Relaxed structures: NaNCO

In NaNCO, every N atom was replaced by P or As. Each began in the structure of NaNCO, and the atoms and the lattice relaxed within its symmetry.

NaNCO (R-3), relaxed in LDA (VASP):
{"group": "R-3", "cell": {"a": 15.494, "c": 5.637}, "sites": [["C", "18f", 0.0517, 0.2166, 0.3195], ["N", "18f", 0.0546, 0.2324, 0.524], ["Na", "18f", 0.0704, 0.8278, 0.9993], ["O", "18f", 0.0603, 0.2528, 0.7409]]}

NaPCO (R-3), relaxed in PBEsol (our DFT code):
{"group": "R-3", "cell": {"a": 14.749, "c": 6.142}, "sites": [["C", "18f", 0.0366, 0.1359, 0.3411], ["Na", "18f", 0.0642, 0.571, 0.7165], ["O", "18f", 0.0604, 0.2347, 0.7625], ["P", "18f", 0.0363, 0.1342, 0.6391]]}

NaPCO (R-3), relaxed in LDA (VASP):
{"group": "R-3", "cell": {"a": 14.585, "c": 6.017}, "sites": [["C", "18f", 0.0364, 0.1363, 0.3388], ["Na", "18f", 0.0638, 0.5727, 0.7126], ["O", "18f", 0.0602, 0.2363, 0.7663], ["P", "18f", 0.0362, 0.135, 0.6415]]}

NaAsCO (R-3), relaxed in PBEsol (our DFT code) (doubtful: two programs disagree under PBEsol):
{"group": "R-3", "cell": {"a": 15.032, "c": 6.739}, "sites": [["As", "18f", 0.0144, 0.838, 0.3952], ["C", "18f", 0.0593, 0.2029, 0.367], ["Na", "18f", 0.0553, 0.804, 0.9133], ["O", "18f", 0.0407, 0.2389, 0.8055]]}

NaAsCO (R-3), relaxed in LDA (VASP):
{"group": "R-3", "cell": {"a": 14.501, "c": 6.784}, "sites": [["As", "18f", 0.0218, 0.8356, 0.396], ["C", "18f", 0.055, 0.2091, 0.3706], ["Na", "18f", 0.0566, 0.8053, 0.9123], ["O", "18f", 0.0367, 0.238, 0.8099]]}
